Relaxed structures: ZrS3

In ZrS3, one Zr atom in 8 was replaced by Mg, Sn or Te. All runs used one cell of 32 atoms, in which the atoms and the lattice relaxed.

ZrS3 (P21/m), relaxed in vdW-DF3-opt1 (Quantum ESPRESSO):
{"group": "P2_1/m", "cell": {"a": 5.107, "b": 3.614, "c": 8.944, "beta": 97.13}, "sites": [["S", "2e", 0.0299, 0.75, 0.83], ["S", "2e", 0.2624, 0.25, 0.5555], ["S", "2e", 0.3791, 0.25, 0.1659], ["Zr", "2e", 0.2161, 0.75, 0.3441]]}

Mg substituting for Zr in ZrS3 (P21/m), 1 in 8, spin-polarized, relaxed in r2SCAN+D3(BJ) (our DFT code):
32
Lattice="-5.1438 7.3022 0.0146 -5.1391 -7.2986 0.0317 3.9229 -0.0117 8.9237" pbc="T T T"
S -8.592 0.549 1.227
S -5.554 -2.504 1.395
S -3.586 -2.807 1.537
S -3.453 0.864 1.519
S -5.512 0.956 1.542
S -3.472 4.465 1.504
S -5.527 4.601 1.544
S -0.204 1.036 1.587
Zr -4.479 -0.903 3.13
Zr 0.684 -0.932 3.089
Zr -4.48 2.73 3.123
Mg -4.475 -4.562 3.517
S -1.898 -4.575 3.971
S -7.046 -0.908 4.007
S -1.898 -0.913 3.97
S -1.913 2.746 3.969
S -4.474 -2.648 5.021
S 0.689 0.819 4.99
S -4.463 0.922 4.976
S -4.471 4.553 4.964
Zr -1.902 -2.739 5.838
Zr -1.882 0.915 5.836
Zr -1.894 4.557 5.846
Zr -7.043 0.918 5.876
S -2.913 -4.556 7.432
S -0.846 -4.553 7.392
S -5.962 -0.915 7.4
S -2.884 -0.914 7.449
S -0.821 -0.907 7.359
S -2.906 2.734 7.425
S -0.84 2.738 7.385
S 2.262 -0.903 7.457

Mg substituting for Zr in ZrS3 (P21/m), 1 in 8, spin-polarized, relaxed in rVV10 (our DFT code):
32
Lattice="-5.1871 7.3887 0.0222 -5.1863 -7.3878 0.0443 3.9401 -0.0138 8.9824" pbc="T T T"
S -8.68 0.505 1.197
S -5.634 -2.519 1.405
S -3.633 -2.83 1.532
S -3.493 0.87 1.517
S -3.509 4.49 1.502
S -5.588 0.974 1.553
S -0.204 1.075 1.606
S -5.596 4.654 1.551
Zr -4.532 -0.916 3.148
Zr 0.681 -0.945 3.09
Zr -4.532 2.758 3.148
Mg -4.524 -4.621 3.554
S -1.928 -4.631 4.01
S -1.925 -0.926 4.004
S -1.941 2.777 4.007
S -7.122 -0.921 4.054
S 0.688 0.824 5.026
S -4.511 0.928 5.022
S -4.518 4.607 5.006
S -4.523 -2.682 5.066
Zr -1.926 -2.774 5.896
Zr -7.113 0.93 5.946
Zr -1.908 0.924 5.893
Zr -1.922 4.606 5.901
S -0.816 -0.918 7.417
S -2.949 -4.61 7.515
S -0.849 -4.609 7.463
S -6.004 -0.93 7.471
S -2.911 -0.928 7.537
S 2.281 -0.906 7.543
S -2.942 2.766 7.506
S -0.843 2.769 7.45

Mg substituting for Zr in ZrS3 (P21/m), 1 in 8, spin-polarized, relaxed in r2SCAN+D3(BJ)-ATM (our DFT code):
32
Lattice="-5.1522 7.3115 0.0131 -5.1483 -7.3084 0.0317 3.9312 -0.0125 8.9728" pbc="T T T"
S -8.604 0.539 1.242
S -5.558 -2.495 1.405
S -3.457 0.865 1.544
S -3.475 4.466 1.528
S -3.594 -2.811 1.561
S -5.517 0.961 1.562
S -0.194 1.037 1.61
S -5.531 4.607 1.563
Zr 0.688 -0.935 3.113
Zr -4.486 2.733 3.147
Zr -4.486 -0.903 3.152
Mg -4.482 -4.569 3.549
S -1.9 -4.582 3.998
S -7.057 -0.911 4.031
S -1.9 -0.915 3.995
S -1.915 2.749 3.995
S -4.481 -2.65 5.044
S 0.691 0.815 5.016
S -4.47 0.922 4.999
S -4.478 4.558 4.988
Zr -1.906 -2.743 5.863
Zr -7.055 0.918 5.9
Zr -1.885 0.915 5.861
Zr -1.897 4.563 5.87
S -0.85 -4.56 7.419
S -5.977 -0.917 7.429
S -0.829 -0.91 7.39
S -2.909 2.737 7.448
S -0.843 2.741 7.411
S -2.917 -4.562 7.456
S -2.892 -0.914 7.469
S 2.263 -0.905 7.478

Sn substituting for Zr in ZrS3 (P21/m), 1 in 8, relaxed in r2SCAN+D3(BJ) (our DFT code):
32
Lattice="-5.0925 7.3023 -0.0141 -5.191 -7.3715 -0.0366 4.0054 0.0409 9.0501" pbc="T T T"
S -3.332 -2.286 1.268
S -0.42 0.482 1.341
S -5.464 0.86 1.541
S -3.4 1.046 1.527
S -5.437 4.436 1.54
S -3.37 4.616 1.541
S -3.696 -6.228 1.617
S -5.227 -2.978 1.628
Zr -4.396 -0.893 3.071
Zr 0.658 -0.943 3.103
Zr -4.416 2.736 3.136
Sn -4.457 -4.607 3.431
S -7.016 -0.952 3.971
S -1.872 -4.547 4.052
S -1.878 -0.921 4.07
S -1.872 2.714 4.055
S -4.44 -2.696 5.045
S -4.438 0.898 4.988
S -4.411 4.566 4.999
S 0.686 0.855 5.079
Zr -1.872 -2.747 5.944
Zr -6.992 0.867 5.863
Zr -1.9 0.91 5.939
Zr -1.861 4.587 5.891
S -5.975 -0.988 7.384
S -2.918 -4.598 7.472
S -0.854 -4.626 7.45
S -2.907 -0.913 7.525
S -0.841 -0.912 7.477
S 2.248 -0.865 7.475
S -0.831 2.749 7.454
S -2.895 2.783 7.489

Sn substituting for Zr in ZrS3 (P21/m), 1 in 8, relaxed in rVV10 (our DFT code):
32
Lattice="-5.139 7.3951 -0.0392 -5.2465 -7.4708 -0.0568 4.0846 0.0403 9.1309" pbc="T T T"
S -3.33 -2.286 1.224
S -0.408 0.457 1.331
S -5.499 0.869 1.518
S -8.846 1.043 1.525
S -3.4 1.069 1.502
S -5.463 4.477 1.511
S -3.362 4.669 1.522
S -5.25 -2.988 1.577
Zr 0.69 -0.968 3.122
Zr -4.414 -0.9 3.066
Zr -4.434 2.767 3.136
Sn -4.476 -4.674 3.413
S -7.065 -0.971 3.969
S -1.858 -4.608 4.087
S -1.877 -0.937 4.096
S -1.882 2.746 4.083
S -4.463 0.907 5.007
S -4.434 4.622 5.019
S -4.468 -2.72 5.063
S 0.712 0.847 5.119
Zr -7.047 0.873 5.884
Zr -1.862 4.644 5.933
Zr -1.881 -2.785 5.995
Zr -1.904 0.919 5.986
S -6.014 -1.008 7.417
S -2.949 -4.658 7.535
S -0.852 -4.692 7.519
S -0.834 -0.93 7.544
S -0.817 2.78 7.512
S -2.934 -0.92 7.593
S 2.278 -0.873 7.558
S -2.914 2.82 7.553

Sn substituting for Zr in ZrS3 (P21/m), 1 in 8, relaxed in r2SCAN+D3(BJ)-ATM (our DFT code):
32
Lattice="-5.1024 7.3118 -0.0116 -5.1996 -7.3801 -0.0351 4.0088 0.0412 9.1011" pbc="T T T"
S -3.344 -2.281 1.29
S -0.417 0.474 1.355
S -3.707 -6.236 1.646
S -5.473 0.863 1.567
S -3.408 1.049 1.557
S -5.447 4.441 1.568
S -3.381 4.621 1.571
S -5.235 -2.98 1.654
Zr -4.406 -0.892 3.098
Zr 0.657 -0.945 3.128
Zr -4.427 2.74 3.166
Sn -4.468 -4.612 3.46
S -7.031 -0.953 4.001
S -1.878 -4.553 4.08
S -1.883 -0.921 4.097
S -1.878 2.719 4.084
S -4.447 0.9 5.016
S -4.421 4.573 5.028
S -4.449 -2.698 5.073
S 0.685 0.856 5.105
Zr -7.006 0.869 5.892
Zr -1.866 4.594 5.92
Zr -1.876 -2.75 5.97
Zr -1.904 0.911 5.967
S -5.991 -0.987 7.418
S -2.923 -4.604 7.497
S -0.859 -4.631 7.48
S -2.913 -0.915 7.549
S -0.847 -0.914 7.508
S 2.251 -0.866 7.501
S -2.9 2.786 7.515
S -0.836 2.753 7.484

Sn substituting for Zr in ZrS3 (P21/m), 1 in 8, relaxed in HSE06+D3(BJ) (our DFT code):
32
Lattice="-5.0025 7.2061 -0.0269 -5.1045 -7.278 -0.0422 3.9538 0.0376 8.8527" pbc="T T T"
S -3.246 -2.295 1.203
S -0.429 0.507 1.297
S -3.322 1.017 1.434
S -3.285 4.549 1.447
S -5.15 -2.956 1.544
S -5.38 0.847 1.456
S -8.608 1.065 1.5
S -5.345 4.387 1.453
Zr -4.314 -0.891 2.967
Zr 0.662 -0.93 3.01
Zr -4.329 2.696 3.024
Sn -4.371 -4.554 3.32
S -1.832 -4.485 3.948
S -6.887 -0.945 3.852
S -1.833 2.671 3.947
S -1.837 -0.913 3.964
S -4.36 -2.668 4.932
S -4.353 0.882 4.873
S -4.328 4.505 4.884
S 0.683 0.844 4.974
Zr -6.865 0.854 5.737
Zr -1.836 -2.712 5.835
Zr -1.863 0.895 5.826
Zr -1.823 4.524 5.774
S -5.851 -0.978 7.238
S -0.814 -4.57 7.312
S -0.805 -0.901 7.345
S -0.79 2.712 7.314
S -2.869 -4.541 7.355
S -2.863 -0.901 7.404
S 2.205 -0.852 7.352
S -2.845 2.746 7.367

Te substituting for Zr in ZrS3 (P21/m), 1 in 8, relaxed in r2SCAN+D3(BJ) (our DFT code):
32
Lattice="-5.1588 7.3609 -0.0322 -5.1588 -7.3609 -0.0322 4.0316 0 8.9879" pbc="T T T"
S -3.404 -2.425 1.323
S -8.563 0.585 1.291
S -5.445 -2.683 1.489
S -0.286 0.843 1.521
S -5.47 0.945 1.513
S -3.402 1.015 1.528
S -3.402 4.505 1.528
S -5.47 4.576 1.513
Zr -4.409 -0.867 3.043
Zr -4.409 6.387 3.043
Te -4.675 -4.601 3.133
Zr -4.472 2.76 3.104
S -1.782 -4.601 4.045
S -6.999 -0.923 3.97
S -1.84 -0.917 4.003
S -1.921 2.76 4.072
S -4.445 -2.755 4.921
S -4.402 0.915 4.964
S 0.714 0.915 4.954
S -4.402 4.605 4.964
Zr -1.812 -2.788 5.84
Zr -6.971 0.948 5.807
Zr -1.866 0.888 5.898
Zr -1.866 4.633 5.898
S -2.861 -4.601 7.408
S -0.797 -4.601 7.44
S -2.882 -0.965 7.421
S -5.974 -0.908 7.383
S -0.815 -0.932 7.416
S -0.811 2.76 7.408
S 2.277 -0.875 7.453
S -2.875 2.76 7.45

Te substituting for Zr in ZrS3 (P21/m), 1 in 8, relaxed in rVV10 (our DFT code):
32
Lattice="-5.2085 7.449 -0.0505 -5.2085 -7.449 -0.0505 4.1018 0 9.0705" pbc="T T T"
S -8.608 0.575 1.241
S -3.399 -2.437 1.291
S -5.476 -2.698 1.451
S -0.267 0.836 1.502
S -5.506 0.962 1.496
S -3.402 1.033 1.512
S -5.506 4.625 1.496
S -3.402 4.554 1.512
Zr -4.427 -0.872 3.04
Zr -4.427 6.459 3.04
Te -4.69 -4.656 3.118
Zr -4.494 2.793 3.108
S -7.049 -0.935 3.978
S -1.84 -0.927 4.029
S -1.781 -4.656 4.076
S -1.939 2.793 4.11
S -4.472 -2.774 4.947
S -4.433 0.924 4.988
S 0.736 0.912 4.997
S -4.433 4.663 4.988
Zr -7.03 0.959 5.839
Zr -1.821 -2.821 5.889
Zr -1.875 0.9 5.948
Zr -1.875 4.687 5.948
S -6.02 -0.919 7.434
S -2.89 -4.656 7.475
S -0.793 -4.656 7.508
S -2.912 -0.975 7.485
S -0.812 -0.943 7.484
S 2.297 -0.887 7.535
S -2.901 2.793 7.524
S -0.803 2.793 7.472

Te substituting for Zr in ZrS3 (P21/m), 1 in 8, relaxed in vdW-DF3-opt1 (Quantum ESPRESSO):
32
Lattice="-5.1246 7.3248 -0.0313 -5.1246 -7.3248 -0.0313 4.0037 0 8.9314" pbc="T T T"
S -3.35 -2.434 1.308
S -8.474 0.603 1.276
S -5.43 -2.645 1.442
S -0.305 0.814 1.474
S -5.453 0.947 1.492
S -3.357 1.006 1.502
S -5.453 4.546 1.492
S -3.357 4.487 1.502
Zr -4.378 -0.858 3.019
Zr -4.378 6.352 3.019
Te -4.595 -4.578 3.077
Zr -4.436 2.747 3.081
S -6.952 -0.921 3.936
S -1.778 -4.578 4.016
S -1.827 -0.91 3.967
S -1.928 2.747 4.047
S -4.411 -2.732 4.902
S -4.382 0.908 4.946
S 0.713 0.9 4.933
S -4.382 4.585 4.946
Zr -1.81 -2.77 5.818
Zr -6.934 0.938 5.786
Zr -1.857 0.892 5.866
Zr -1.857 4.601 5.866
S -2.864 -4.578 7.389
S -0.774 -4.578 7.404
S -2.893 -0.953 7.385
S -5.924 -0.905 7.363
S -0.8 -0.926 7.394
S 2.232 -0.878 7.417
S -2.875 2.747 7.432
S -0.785 2.747 7.375

Te substituting for Zr in ZrS3 (P21/m), 1 in 8, relaxed in r2SCAN+D3(BJ)-ATM (our DFT code):
32
Lattice="-5.1685 7.3693 -0.0329 -5.1685 -7.3693 -0.0329 4.0401 0 9.0376" pbc="T T T"
S -3.413 -2.419 1.341
S -8.582 0.577 1.309
S -5.452 -2.686 1.511
S -0.284 0.843 1.544
S -5.477 0.947 1.535
S -5.477 4.58 1.535
S -3.409 1.018 1.553
S -3.409 4.509 1.553
Zr -4.417 -0.867 3.067
Zr -4.48 2.763 3.129
Zr -4.417 6.394 3.067
Te -4.689 -4.606 3.155
S -7.012 -0.924 3.995
S -1.843 -0.918 4.028
S -1.782 -4.606 4.07
S -1.922 2.763 4.097
S -4.453 -2.758 4.945
S -4.408 0.917 4.988
S 0.716 0.916 4.977
S -4.408 4.61 4.988
Zr -6.983 0.95 5.831
Zr -1.814 -2.792 5.864
Zr -1.867 0.888 5.924
Zr -1.867 4.639 5.924
S -2.866 -4.606 7.43
S -2.885 -0.966 7.445
S -5.987 -0.908 7.411
S -0.819 -0.934 7.444
S -0.815 2.763 7.437
S -0.802 -4.606 7.468
S 2.283 -0.876 7.478
S -2.879 2.763 7.472

Te substituting for Zr in ZrS3 (P21/m), 1 in 8, relaxed in HSE06+D3(BJ) (our DFT code):
32
Lattice="-5.0625 7.2639 -0.0374 -5.0625 -7.2639 -0.0374 3.9667 0 8.7845" pbc="T T T"
S -8.383 0.635 1.234
S -3.321 -2.451 1.271
S -5.366 -2.649 1.418
S -5.385 0.935 1.439
S -3.324 0.987 1.424
S -5.385 4.513 1.439
S -3.324 4.461 1.424
S -0.304 0.833 1.455
Zr -4.32 -0.861 2.942
Zr -4.32 6.309 2.942
Te -4.549 -4.54 3.036
Zr -4.373 2.724 2.993
S -1.757 -4.54 3.933
S -6.862 -0.913 3.857
S -1.8 -0.903 3.895
S -1.872 2.724 3.961
S -4.353 -2.727 4.81
S -4.316 0.904 4.849
S 0.709 0.911 4.847
S -4.316 4.544 4.849
Zr -1.779 -2.75 5.727
Zr -6.841 0.934 5.689
Zr -1.827 0.881 5.781
Zr -1.827 4.567 5.781
S -5.842 -0.896 7.243
S -2.812 -4.54 7.292
S -0.757 -4.54 7.296
S -2.838 -0.951 7.29
S -0.779 -0.92 7.28
S 2.225 -0.865 7.327
S -2.827 2.724 7.327
S -0.772 2.724 7.269
